Relaxed structures: BiVO4

In BiVO4, one V atom in 6 was replaced by Co or Pt. All runs used one cell of 36 atoms, in which the atoms and the lattice relaxed.

BiVO4 (I41/amd), relaxed in TM (VASP):
{"group": "I4_1/amd", "origin": 2, "cell": {"a": 7.318, "c": 6.455}, "sites": [["Bi", "4a", 0, 0.25, 0.875], ["O", "16h", 0, 0.0679, 0.2048], ["V", "4b", 0, 0.25, 0.375]]}

Co substituting for V in BiVO4 (I41/amd), 1 in 6, spin-polarized, relaxed in r2SCAN (our DFT code):
{"group": "I-4m2", "cell": {"a": 7.268, "c": 19.369}, "sites": [["Bi", "2a", 0, 0, 0], ["Bi", "2c", 0, 0.5, 0.25], ["Bi", "4e", 0, 0, 0.3356], ["Bi", "4f", 0, 0.5, 0.5836], ["Co", "2b", 0, 0, 0.5], ["O", "8i", 0, 0.1796, 0.5599], ["O", "8i", 0, 0.1821, 0.2222], ["O", "8i", 0, 0.1825, 0.8898], ["O", "8i", 0, 0.3186, 0.3605], ["O", "8i", 0, 0.3189, 0.0265], ["O", "8i", 0, 0.319, 0.6934], ["V", "2d", 0, 0.5, 0.75], ["V", "4e", 0, 0, 0.1666], ["V", "4f", 0, 0.5, 0.0832]]}

Co substituting for V in BiVO4 (I41/amd), 1 in 6, spin-polarized, relaxed in PBEsol (our DFT code):
{"group": "I-4m2", "cell": {"a": 7.267, "c": 19.279}, "sites": [["Bi", "2a", 0, 0, 0], ["Bi", "2c", 0, 0.5, 0.25], ["Bi", "4e", 0, 0, 0.3346], ["Bi", "4f", 0, 0.5, 0.5831], ["Co", "2b", 0, 0, 0.5], ["O", "8i", 0, 0.1761, 0.5605], ["O", "8i", 0, 0.1821, 0.2221], ["O", "8i", 0, 0.1826, 0.8905], ["O", "8i", 0, 0.3186, 0.3599], ["O", "8i", 0, 0.3189, 0.6931], ["O", "8i", 0, 0.319, 0.0265], ["V", "2d", 0, 0.5, 0.75], ["V", "4e", 0, 0, 0.1662], ["V", "4f", 0, 0.5, 0.0835]]}

Co substituting for V in BiVO4 (I41/amd), 1 in 6, spin-polarized, relaxed in TM (VASP):
{"group": "I-4m2", "cell": {"a": 7.279, "c": 19.423}, "sites": [["Bi", "2a", 0, 0, 0], ["Bi", "2c", 0, 0.5, 0.25], ["Bi", "4e", 0, 0, 0.3349], ["Bi", "4f", 0, 0.5, 0.5829], ["Co", "2b", 0, 0, 0.5], ["O", "8i", 0, 0.178, 0.5604], ["O", "8i", 0, 0.183, 0.2221], ["O", "8i", 0, 0.1836, 0.8907], ["O", "8i", 0, 0.3176, 0.3598], ["O", "8i", 0, 0.3179, 0.693], ["O", "8i", 0, 0.318, 0.0264], ["V", "2d", 0, 0.5, 0.75], ["V", "4e", 0, 0, 0.1661], ["V", "4f", 0, 0.5, 0.0835]]}

Co substituting for V in BiVO4 (I41/amd), 1 in 6, spin-polarized, relaxed in r2SCAN+rVV10 (our DFT code):
{"group": "I-4m2", "cell": {"a": 7.235, "c": 19.345}, "sites": [["Bi", "2a", 0, 0, 0], ["Bi", "2c", 0, 0.5, 0.25], ["Bi", "4e", 0, 0, 0.3356], ["Bi", "4f", 0, 0.5, 0.5835], ["Co", "2b", 0, 0, 0.5], ["O", "8i", 0, 0.1804, 0.5599], ["O", "8i", 0, 0.1826, 0.2223], ["O", "8i", 0, 0.1831, 0.8899], ["O", "8i", 0, 0.3181, 0.3604], ["O", "8i", 0, 0.3183, 0.6934], ["O", "8i", 0, 0.3184, 0.0265], ["V", "2d", 0, 0.5, 0.75], ["V", "4e", 0, 0, 0.1666], ["V", "4f", 0, 0.5, 0.0832]]}

Co substituting for V in BiVO4 (I41/amd), 1 in 6, spin-polarized, relaxed in HSE06 (our DFT code):
{"group": "I-4m2", "cell": {"a": 7.263, "c": 19.301}, "sites": [["Bi", "2a", 0, 0, 0], ["Bi", "2c", 0, 0.5, 0.25], ["Bi", "4e", 0, 0, 0.3357], ["Bi", "4f", 0, 0.5, 0.5836], ["Co", "2b", 0, 0, 0.5], ["O", "8i", 0, 0.1804, 0.5601], ["O", "8i", 0, 0.181, 0.2216], ["O", "8i", 0, 0.1818, 0.8898], ["O", "8i", 0, 0.3197, 0.3607], ["O", "8i", 0, 0.3201, 0.0267], ["O", "8i", 0, 0.3203, 0.6936], ["V", "2d", 0, 0.5, 0.75], ["V", "4e", 0, 0, 0.1664], ["V", "4f", 0, 0.5, 0.0832]]}

Pt substituting for V in BiVO4 (I41/amd), 1 in 6, spin-polarized, relaxed in r2SCAN (our DFT code):
{"group": "I-4m2", "cell": {"a": 7.284, "c": 19.641}, "sites": [["Bi", "2a", 0, 0, 0], ["Bi", "2c", 0, 0.5, 0.25], ["Bi", "4e", 0, 0, 0.3296], ["Bi", "4f", 0, 0.5, 0.5847], ["O", "8i", 0, 0.173, 0.5708], ["O", "8i", 0, 0.1824, 0.8913], ["O", "8i", 0, 0.1825, 0.219], ["O", "8i", 0, 0.3195, 0.3593], ["O", "8i", 0, 0.3201, 0.0277], ["O", "8i", 0, 0.3203, 0.6939], ["Pt", "2b", 0, 0, 0.5], ["V", "2d", 0, 0.5, 0.75], ["V", "4e", 0, 0, 0.1642], ["V", "4f", 0, 0.5, 0.0846]]}

Pt substituting for V in BiVO4 (I41/amd), 1 in 6, spin-polarized, relaxed in PBEsol (our DFT code):
{"group": "I-4m2", "cell": {"a": 7.278, "c": 19.541}, "sites": [["Bi", "2a", 0, 0, 0], ["Bi", "2c", 0, 0.5, 0.25], ["Bi", "4e", 0, 0, 0.3289], ["Bi", "4f", 0, 0.5, 0.584], ["O", "8i", 0, 0.1724, 0.5714], ["O", "8i", 0, 0.1824, 0.2191], ["O", "8i", 0, 0.1826, 0.8919], ["O", "8i", 0, 0.3196, 0.3587], ["O", "8i", 0, 0.3199, 0.6937], ["O", "8i", 0, 0.3202, 0.0275], ["Pt", "2b", 0, 0, 0.5], ["V", "2d", 0, 0.5, 0.75], ["V", "4e", 0, 0, 0.1639], ["V", "4f", 0, 0.5, 0.0848]]}

Pt substituting for V in BiVO4 (I41/amd), 1 in 6, spin-polarized, relaxed in TM (VASP):
{"group": "I-4m2", "cell": {"a": 7.294, "c": 19.682}, "sites": [["Bi", "2a", 0, 0, 0], ["Bi", "2c", 0, 0.5, 0.25], ["Bi", "4e", 0, 0, 0.3287], ["Bi", "4f", 0, 0.5, 0.5835], ["O", "8i", 0, 0.1738, 0.5715], ["O", "8i", 0, 0.1834, 0.219], ["O", "8i", 0, 0.1835, 0.8921], ["O", "8i", 0, 0.3184, 0.3584], ["O", "8i", 0, 0.3191, 0.6935], ["O", "8i", 0, 0.3193, 0.0276], ["Pt", "2b", 0, 0, 0.5], ["V", "2d", 0, 0.5, 0.75], ["V", "4e", 0, 0, 0.1637], ["V", "4f", 0, 0.5, 0.0851]]}

Pt substituting for V in BiVO4 (I41/amd), 1 in 6, spin-polarized, relaxed in r2SCAN+rVV10 (our DFT code):
{"group": "I-4m2", "cell": {"a": 7.249, "c": 19.619}, "sites": [["Bi", "2a", 0, 0, 0], ["Bi", "2c", 0, 0.5, 0.25], ["Bi", "4e", 0, 0, 0.3295], ["Bi", "4f", 0, 0.5, 0.5844], ["O", "8i", 0, 0.1734, 0.5709], ["O", "8i", 0, 0.183, 0.8914], ["O", "8i", 0, 0.1831, 0.219], ["O", "8i", 0, 0.3189, 0.3592], ["O", "8i", 0, 0.3196, 0.0277], ["O", "8i", 0, 0.3197, 0.6938], ["Pt", "2b", 0, 0, 0.5], ["V", "2d", 0, 0.5, 0.75], ["V", "4e", 0, 0, 0.1642], ["V", "4f", 0, 0.5, 0.0846]]}

Pt substituting for V in BiVO4 (I41/amd), 1 in 6, spin-polarized, relaxed in HSE06 (our DFT code):
{"group": "I-4m2", "cell": {"a": 7.298, "c": 19.531}, "sites": [["Bi", "2a", 0, 0, 0], ["Bi", "2c", 0, 0.5, 0.25], ["Bi", "4e", 0, 0, 0.3298], ["Bi", "4f", 0, 0.5, 0.5852], ["O", "8i", 0, 0.1723, 0.5702], ["O", "8i", 0, 0.181, 0.2187], ["O", "8i", 0, 0.1812, 0.8911], ["O", "8i", 0, 0.3208, 0.3596], ["O", "8i", 0, 0.3214, 0.028], ["O", "8i", 0, 0.3219, 0.694], ["Pt", "2b", 0, 0, 0.5], ["V", "2d", 0, 0.5, 0.75], ["V", "4e", 0, 0, 0.1642], ["V", "4f", 0, 0.5, 0.0845]]}
